Computed properties of ZrSiGe2 (Cm)

This crystal was built from SnSiGe2 (Cm; itself made from Ge by substitution) by replacing Sn by Zr.

How was it computed?
We optimised the atoms and lattice with plane-wave PBE in GPAW, keeping the symmetry.

Computing times, on virtual CPUs of a shared server
Method | k-points | One run
PBE (GPAW) | 8×8×4 | 4.9 min on 8 CPUs
One run is the wall time to compute the 12-atom cell from scratch, at fixed geometry with those k-points, plus any analysis of its bands, orbitals and charges, which differs between methods.

An atom moved by 1.6 Å as the cell relaxed, so its bonds may not be those that it was built with. The cell's proportions changed by 65% as it relaxed. The density of states is a broadened average over interpolated bands, and can be 20% or more from the value at the Fermi level itself.

What does the calculation predict?
Property | PBE
Formation energy (eV/atom) | −0.135
Volume per atom (Å³) | 20.29
Density of states within 0.4 eV of E_F (states/eV per atom) | 0.47

It has no band gap in PBE, and the states at the Fermi level are mainly Zr d and Ge p. The machine-learned potential PET-OMat-S has no result, as it relaxes the crystal to another structure.

Where are the atoms?
data_ZrSiGe2
_symmetry_space_group_name_H-M 'Cm'
_symmetry_Int_Tables_number 8
_cell_length_a 16.182
_cell_length_b 3.734
_cell_length_c 10.632
_cell_angle_alpha 90
_cell_angle_beta 130.7
_cell_angle_gamma 90
loop_
_atom_site_label
_atom_site_fract_x
_atom_site_fract_y
_atom_site_fract_z
Si1 0.5363 0 0.9075
Si2 0.5629 0 0.71
Si3 0.1646 0 0.9652
Ge1 0.8267 0 0.0297
Ge2 0.7658 0 0.4165
Ge3 0.9545 0 0.5027
Ge4 0.2 0 0.4966
Ge5 0.3614 0 0.264
Ge6 0.4445 0 0.0314
Zr1 0.8649 0 0.7601
Zr2 0.2034 0 0.7572
Zr3 0.115 0 0.1591